Relaxed structures: V5Cr

In V5Cr, a fraction x of the Cr atoms was replaced by Mo. Every composition used one cell of 12 atoms with 2 of these sites, and the atoms and the lattice relaxed.

V5Cr (started in Cmmm), relaxed in N12 (VASP):
{"group": "P2/m", "cell": {"a": 4.078, "b": 2.928, "c": 6.663, "beta": 107.71}, "sites": [["Cr", "1e", 0.5, 0.5, 0], ["V", "1a", 0, 0, 0], ["V", "2m", 0.3386, 0, 0.6768], ["V", "2n", 0.1682, 0.5, 0.3365]]}

V10CrMo (C2/m), relaxed in PBEsol (our DFT code) (doubtful: it relaxed to a cell whose proportions differ from the given one's by over 8%):
{"group": "C2/m", "cell": {"a": 8.365, "b": 5.911, "c": 6.628, "beta": 108.33}, "sites": [["Cr", "2b", 0, 0.5, 0], ["Mo", "2a", 0, 0, 0], ["V", "4e", 0.25, 0.25, 0], ["V", "4i", 0.1637, 0.5, 0.6618], ["V", "4i", 0.1668, 0, 0.6601], ["V", "8j", 0.0825, 0.2532, 0.3301]]}

V10CrMo (C2/m), relaxed in N12 (VASP):
{"group": "C2/m", "cell": {"a": 8.393, "b": 5.919, "c": 6.626, "beta": 108.37}, "sites": [["Cr", "2b", 0, 0.5, 0], ["Mo", "2a", 0, 0, 0], ["V", "4e", 0.25, 0.25, 0], ["V", "4i", 0.1637, 0.5, 0.6626], ["V", "4i", 0.1671, 0, 0.6601], ["V", "8j", 0.0824, 0.2527, 0.3298]]}

V10CrMo (C2/m), relaxed in r2SCAN+rVV10 (our DFT code):
{"group": "C2/m", "cell": {"a": 8.36, "b": 5.944, "c": 6.694, "beta": 108.19}, "sites": [["Cr", "2b", 0, 0.5, 0], ["Mo", "2a", 0, 0, 0], ["V", "4e", 0.25, 0.25, 0], ["V", "4i", 0.1631, 0.5, 0.6595], ["V", "4i", 0.1664, 0, 0.6584], ["V", "8j", 0.0821, 0.2533, 0.3283]]}

V10CrMo (C2/m), relaxed in HSE12s (our DFT code) (doubtful: it relaxed to a cell whose proportions differ from the given one's by over 8%):
{"group": "C2/m", "cell": {"a": 7.834, "b": 6.026, "c": 6.908, "beta": 106.46}, "sites": [["Cr", "2b", 0, 0.5, 0], ["Mo", "2a", 0, 0, 0], ["V", "4e", 0.25, 0.25, 0], ["V", "4i", 0.1639, 0.5, 0.6546], ["V", "4i", 0.164, 0, 0.6554], ["V", "8j", 0.0805, 0.2547, 0.3218]]}

V10CrMo (C2/m), relaxed in HSE06 (our DFT code) (doubtful: it relaxed to a cell whose proportions differ from the given one's by over 8%):
{"group": "C2/m", "cell": {"a": 7.926, "b": 6.021, "c": 6.872, "beta": 106.73}, "sites": [["Cr", "2b", 0, 0.5, 0], ["Mo", "2a", 0, 0, 0], ["V", "4e", 0.25, 0.25, 0], ["V", "4i", 0.1629, 0.5, 0.654], ["V", "4i", 0.1646, 0, 0.6544], ["V", "8j", 0.0808, 0.2537, 0.3228]]}

V5Mo (P2/m), relaxed in r2SCAN (our DFT code):
{"group": "P2/m", "cell": {"a": 4.235, "b": 3.012, "c": 6.75, "beta": 108.26}, "sites": [["Mo", "1e", 0.5, 0.5, 0], ["V", "1a", 0, 0, 0], ["V", "2m", 0.3325, 0, 0.6651], ["V", "2n", 0.1722, 0.5, 0.3443]]}

V5Mo (P2/m), relaxed in PBEsol (our DFT code) (doubtful: it relaxed to a cell whose proportions differ from the given one's by over 8%):
{"group": "P2/m", "cell": {"a": 4.22, "b": 2.986, "c": 6.682, "beta": 108.35}, "sites": [["Mo", "1e", 0.5, 0.5, 0], ["V", "1a", 0, 0, 0], ["V", "2m", 0.3321, 0, 0.6642], ["V", "2n", 0.1711, 0.5, 0.3424]]}

V5Mo (P2/m), relaxed in N12 (VASP):
{"group": "P2/m", "cell": {"a": 4.234, "b": 2.99, "c": 6.688, "beta": 108.39}, "sites": [["Mo", "1e", 0.5, 0.5, 0], ["V", "1a", 0, 0, 0], ["V", "2m", 0.3325, 0, 0.6651], ["V", "2n", 0.1706, 0.5, 0.3414]]}

V5Mo (P2/m), relaxed in r2SCAN+rVV10 (our DFT code):
{"group": "P2/m", "cell": {"a": 4.225, "b": 3.005, "c": 6.731, "beta": 108.27}, "sites": [["Mo", "1e", 0.5, 0.5, 0], ["V", "1a", 0, 0, 0], ["V", "2m", 0.3324, 0, 0.665], ["V", "2n", 0.172, 0.5, 0.344]]}
